Relaxed structures: GaAlAsSb

In strained GaAlAsSb, one As atom in 7 was replaced by Ge or Se. All runs used one cell of 28 atoms, in which the atoms and the lattice normal to the strained plane relaxed.

GaAlAsSb (R3m), under +2% of biaxial strain in the (0001) plane (on the ordered crystal's own axes), relaxed in PBE (VASP):
{"group": "R3m", "cell": {"a": 4.307, "c": 20.572}, "sites": [["Al", "3a", 0, 0, 0.4942], ["As", "3a", 0, 0, 0.126], ["Ga", "3a", 0, 0, 0.0044], ["Sb", "3a", 0, 0, 0.6253]]}

Ge substituting for As in GaAlAsSb (R3m), under +2% of biaxial strain in the (0001) plane (on the ordered crystal's own axes), 1 in 7, relaxed in PBE (VASP):
{"group": "R3", "cell": {"a": 11.396, "c": 20.686}, "sites": [["Al", "3a", 0, 0, 0.9217], ["Al", "9b", 0.0475, 0.2359, 0.5881], ["Al", "9b", 0.1422, 0.7138, 0.9221], ["As", "9b", 0.0467, 0.2374, 0.2219], ["As", "9b", 0.1434, 0.7139, 0.5543], ["Ga", "3a", 0, 0, 0.4376], ["Ga", "9b", 0.049, 0.2387, 0.1014], ["Ga", "9b", 0.1433, 0.7144, 0.4336], ["Ge", "3a", 0, 0, 0.5562], ["Sb", "3a", 0, 0, 0.053], ["Sb", "9b", 0.0482, 0.2401, 0.7196], ["Sb", "9b", 0.1437, 0.7138, 0.0528]]}

Se substituting for As in GaAlAsSb (R3m), under +2% of biaxial strain in the (0001) plane (on the ordered crystal's own axes), 1 in 7, relaxed in PBE (VASP):
{"group": "R3", "cell": {"a": 11.396, "c": 20.676}, "sites": [["Al", "3a", 0, 0, 0.9231], ["Al", "9b", 0.0496, 0.2475, 0.5906], ["Al", "9b", 0.1428, 0.714, 0.9232], ["As", "9b", 0.0469, 0.2367, 0.2212], ["As", "9b", 0.1427, 0.713, 0.5545], ["Ga", "3a", 0, 0, 0.4276], ["Ga", "9b", 0.0458, 0.2367, 0.0998], ["Ga", "9b", 0.1432, 0.7146, 0.4332], ["Sb", "3a", 0, 0, 0.0535], ["Sb", "9b", 0.0476, 0.2374, 0.7205], ["Sb", "9b", 0.1412, 0.7156, 0.0539], ["Se", "3a", 0, 0, 0.5549]]}
